Relaxed structures: HfO2

The amount of Co in HfO2 was varied, by putting it in place of one Hf atom in cells of 48, 24 and 12 atoms. In each cell the atoms and the lattice relaxed.

HfO2 (P42/nmc), relaxed in HISS:
{"group": "P4_2/nmc", "origin": 2, "cell": {"a": 3.568, "c": 5.153}, "sites": [["Hf", "2a", 0.25, 0.75, 0.25], ["O", "4d", 0.25, 0.25, 0.4521]]}

Co substituting for Hf in HfO2 (P42/nmc), 6.25% Co, spin-polarized, relaxed in HSE06:
{"group": "I-42m", "cell": {"a": 10.106, "c": 10.473}, "sites": [["Co", "2a", 0, 0, 0], ["Hf", "2b", 0, 0, 0.5], ["Hf", "4c", 0, 0.5, 0], ["Hf", "8i", 0.2391, 0.2391, 0.9996], ["Hf", "16j", 0.0094, 0.2506, 0.7377], ["O", "8i", 0.1081, 0.1081, 0.0887], ["O", "8i", 0.1098, 0.1098, 0.3394], ["O", "8i", 0.1313, 0.1313, 0.5888], ["O", "8i", 0.1481, 0.1481, 0.8374], ["O", "16j", 0.1106, 0.3643, 0.4027], ["O", "16j", 0.1186, 0.3589, 0.1493]]}

Co substituting for Hf in HfO2 (P42/nmc), 6.25% Co, spin-polarized, relaxed in PBEsol:
{"group": "I-42m", "cell": {"a": 10.081, "c": 10.404}, "sites": [["Co", "2a", 0, 0, 0], ["Hf", "2b", 0, 0, 0.5], ["Hf", "4c", 0, 0.5, 0], ["Hf", "8i", 0.2401, 0.2401, 0.9996], ["Hf", "16j", 0.0087, 0.2508, 0.7398], ["O", "8i", 0.1095, 0.1095, 0.091], ["O", "8i", 0.1123, 0.1123, 0.3405], ["O", "8i", 0.1303, 0.1303, 0.5901], ["O", "8i", 0.1464, 0.1464, 0.8394], ["O", "16j", 0.1118, 0.3664, 0.4008], ["O", "16j", 0.1204, 0.3597, 0.1481]]}

Co substituting for Hf in HfO2 (P42/nmc), 6.25% Co, spin-polarized, relaxed in r2SCAN:
{"group": "I-42m", "cell": {"a": 10.107, "c": 10.481}, "sites": [["Co", "2a", 0, 0, 0], ["Hf", "2b", 0, 0, 0.5], ["Hf", "4c", 0, 0.5, 0], ["Hf", "8i", 0.2395, 0.2395, 0.9997], ["Hf", "16j", 0.0089, 0.2505, 0.7386], ["O", "8i", 0.109, 0.109, 0.0894], ["O", "8i", 0.1102, 0.1102, 0.339], ["O", "8i", 0.1311, 0.1311, 0.5885], ["O", "8i", 0.1472, 0.1472, 0.8377], ["O", "16j", 0.1111, 0.3647, 0.4032], ["O", "16j", 0.1191, 0.3596, 0.15]]}

Co substituting for Hf in HfO2 (P42/nmc), 6.25% Co, spin-polarized, relaxed in HISS:
{"group": "I-42m", "cell": {"a": 10.082, "c": 10.41}, "sites": [["Co", "2a", 0, 0, 0], ["Hf", "2b", 0, 0, 0.5], ["Hf", "4c", 0, 0.5, 0], ["Hf", "8i", 0.2398, 0.2398, 0.9994], ["Hf", "16j", 0.0092, 0.2506, 0.7386], ["O", "8i", 0.1076, 0.1076, 0.089], ["O", "8i", 0.1115, 0.1115, 0.3403], ["O", "8i", 0.1307, 0.1307, 0.5901], ["O", "8i", 0.1478, 0.1478, 0.8384], ["O", "16j", 0.1107, 0.3656, 0.401], ["O", "16j", 0.1198, 0.3586, 0.148]]}

Co substituting for Hf in HfO2 (P42/nmc), 12.5% Co, spin-polarized, relaxed in HSE06:
{"group": "F-43m", "cell": {"a": 10.143}, "sites": [["Co", "4a", 0, 0, 0], ["Hf", "4b", 0, 0, 0.5], ["Hf", "24g", 0.0038, 0.25, 0.25], ["O", "16e", 0.1044, 0.1044, 0.8956], ["O", "16e", 0.1125, 0.1125, 0.3875], ["O", "16e", 0.1437, 0.1437, 0.6437], ["O", "16e", 0.1467, 0.1467, 0.1467]]}

Co substituting for Hf in HfO2 (P42/nmc), 12.5% Co, spin-polarized, relaxed in PBEsol:
{"group": "F-43m", "cell": {"a": 10.115}, "sites": [["Co", "4d", 0.25, 0.25, 0.75], ["Hf", "4c", 0.25, 0.25, 0.25], ["Hf", "24f", 0, 0, 0.2532], ["O", "16e", 0.104, 0.104, 0.604], ["O", "16e", 0.1067, 0.1067, 0.1067], ["O", "16e", 0.1372, 0.1372, 0.3628], ["O", "16e", 0.1443, 0.1443, 0.8557]]}

Co substituting for Hf in HfO2 (P42/nmc), 12.5% Co, spin-polarized, relaxed in r2SCAN:
{"group": "F-43m", "cell": {"a": 10.146}, "sites": [["Co", "4a", 0, 0, 0], ["Hf", "4b", 0, 0, 0.5], ["Hf", "24g", 0.0034, 0.25, 0.25], ["O", "16e", 0.105, 0.105, 0.895], ["O", "16e", 0.1124, 0.1124, 0.3876], ["O", "16e", 0.1438, 0.1438, 0.6438], ["O", "16e", 0.1465, 0.1465, 0.1465]]}

Co substituting for Hf in HfO2 (P42/nmc), 12.5% Co, spin-polarized, relaxed in HISS:
{"group": "F-43m", "cell": {"a": 10.115}, "sites": [["Co", "4d", 0.25, 0.25, 0.75], ["Hf", "4c", 0.25, 0.25, 0.25], ["Hf", "24f", 0, 0, 0.2539], ["O", "16e", 0.1033, 0.1033, 0.6033], ["O", "16e", 0.1064, 0.1064, 0.1064], ["O", "16e", 0.1374, 0.1374, 0.3626], ["O", "16e", 0.1458, 0.1458, 0.8542]]}

Co substituting for Hf in HfO2 (P42/nmc), 25% Co, spin-polarized, relaxed in HSE06:
{"group": "I-42m", "cell": {"a": 5.002, "c": 10.425}, "sites": [["Co", "2a", 0, 0, 0], ["Hf", "2b", 0, 0, 0.5], ["Hf", "4d", 0, 0.5, 0.25], ["O", "8i", 0.1974, 0.1974, 0.34], ["O", "8i", 0.2178, 0.2178, 0.0895]]}

Co substituting for Hf in HfO2 (P42/nmc), 25% Co, spin-polarized, relaxed in PBEsol:
{"group": "I-42m", "cell": {"a": 5.0, "c": 10.354}, "sites": [["Co", "2a", 0, 0, 0], ["Hf", "2b", 0, 0, 0.5], ["Hf", "4d", 0, 0.5, 0.25], ["O", "8i", 0.199, 0.199, 0.3406], ["O", "8i", 0.2202, 0.2202, 0.0906]]}

Co substituting for Hf in HfO2 (P42/nmc), 25% Co, spin-polarized, relaxed in r2SCAN:
{"group": "I-42m", "cell": {"a": 5.007, "c": 10.419}, "sites": [["Co", "2a", 0, 0, 0], ["Hf", "2b", 0, 0, 0.5], ["Hf", "4d", 0, 0.5, 0.25], ["O", "8i", 0.1985, 0.1985, 0.3399], ["O", "8i", 0.2194, 0.2194, 0.0897]]}

Co substituting for Hf in HfO2 (P42/nmc), 25% Co, spin-polarized, relaxed in HISS:
{"group": "I-42m", "cell": {"a": 4.987, "c": 10.385}, "sites": [["Co", "2a", 0, 0, 0], ["Hf", "2b", 0, 0, 0.5], ["Hf", "4d", 0, 0.5, 0.25], ["O", "8i", 0.1971, 0.1971, 0.3403], ["O", "8i", 0.2167, 0.2167, 0.0898]]}
